Y2F3Cl3 (P-6m2)

This crystal was built from Lu2F3Cl3 (P-6m2; itself made from LaF3 by substitution) by replacing Lu by Y.

Method
VASP relaxed the cell in PBEsol, with PBE PAW potentials (F, Cl, Y_sv), a 520 eV cutoff, Gaussian smearing of 0.02 eV. That geometry also served for the hybrid HSE06 (our DFT code). A copy was also relaxed with the machine-learned potential PET-MAD-S 1.6.

Computing times, on virtual CPUs of a shared Intel Xeon (Granite Rapids) server
Method | k-points | One run
PBEsol (VASP) | 7×7×3 | not given
r2SCAN+rVV10 (our DFT code) | 7×7×3 | 33 s on 1 CPU
HSE06 (our DFT code) | 4×4×2 | 82 s on 1 CPU
PET-MAD-S 1.6 | n/a | under 1 s on 1 CPU
One run is the wall time to compute the 8-atom cell from scratch, at fixed geometry with those k-points, plus any analysis of its bands, orbitals and charges, which differs between methods.

A machine-learned potential finds that this structure, once disturbed, distorts and gains at least 336 meV per atom. The HSE06 k-mesh misses a band edge, which was reached by a step of 0.31 eV along the PBEsol bands.

Properties
Property | Method and value
Band gap (eV) | PBEsol gives 4.12, HSE06 gives 5.70
Formation energy (eV/atom) | PBEsol gives −2.847, PET-MAD-S 1.6 gives −3.143
Volume per atom (Å³) | PBEsol gives 16.61, PET-MAD-S 1.6 gives 17.00
Harmonic-mean electron mass (m_e) | PBEsol gives 0.985
Highest TO phonon at Γ (cm⁻¹) | PET-MAD-S 1.6 gives 395

In PBEsol the gap is nearly direct; the valence edge is mainly Cl p and F p; the conduction edge is mainly Y d.

Stability
At 0 K, PBEsol in our DFT code finds it unstable, with imaginary vibration at the zone centre (down to 153i cm⁻¹).

Structure
The crystal is hexagonal (P-6m2). Its primitive cell in extended XYZ format, in Å:
8
Lattice="4.4144 0 0 -2.2072 3.823 0 0 0 7.8728" pbc="T T T"
F 2.207 1.274 1.437
F 0 0 3.936
F 2.207 1.274 6.435
Cl 0 2.549 5.306
Cl 0 0 0
Cl 0 2.549 2.567
Y 2.207 1.274 3.936
Y 0 2.549 0